Relaxed structures: ZrWSi

In ZrWSi, a fraction x of the Zr atoms was replaced by V. Every composition used one cell of 9 atoms with 3 of these sites, and the atoms and the lattice relaxed.

Zr2VW3Si3 (Amm2), relaxed in PBEsol (VASP):
{"group": "Amm2", "cell": {"a": 3.35, "b": 11.998, "c": 6.995}, "sites": [["Si", "2b", 0.5, 0, 0.9993], ["Si", "4d", 0, 0.16, 0.497], ["V", "2b", 0.5, 0, 0.4019], ["W", "2a", 0, 0, 0.7356], ["W", "4d", 0, 0.1249, 0.1355], ["Zr", "4e", 0.5, 0.2008, 0.7991]]}

ZrV2W3Si3 (Amm2), relaxed in PBEsol (VASP):
{"group": "Amm2", "cell": {"a": 3.233, "b": 11.981, "c": 6.858}, "sites": [["Si", "2b", 0.5, 0, 0.0002], ["Si", "4d", 0, 0.1717, 0.5019], ["V", "4e", 0.5, 0.1999, 0.7993], ["W", "2a", 0, 0, 0.7432], ["W", "4d", 0, 0.135, 0.1263], ["Zr", "2b", 0.5, 0, 0.4018]]}

VWSi (P-62m), relaxed in PBEsol (VASP):
{"group": "P-62m", "cell": {"a": 6.818, "c": 3.102}, "sites": [["Si", "1b", 0, 0, 0.5], ["Si", "2c", "1/3", "2/3", 0], ["V", "3g", 0, 0.603, 0.5], ["W", "3f", 0, 0.2686, 0]]}
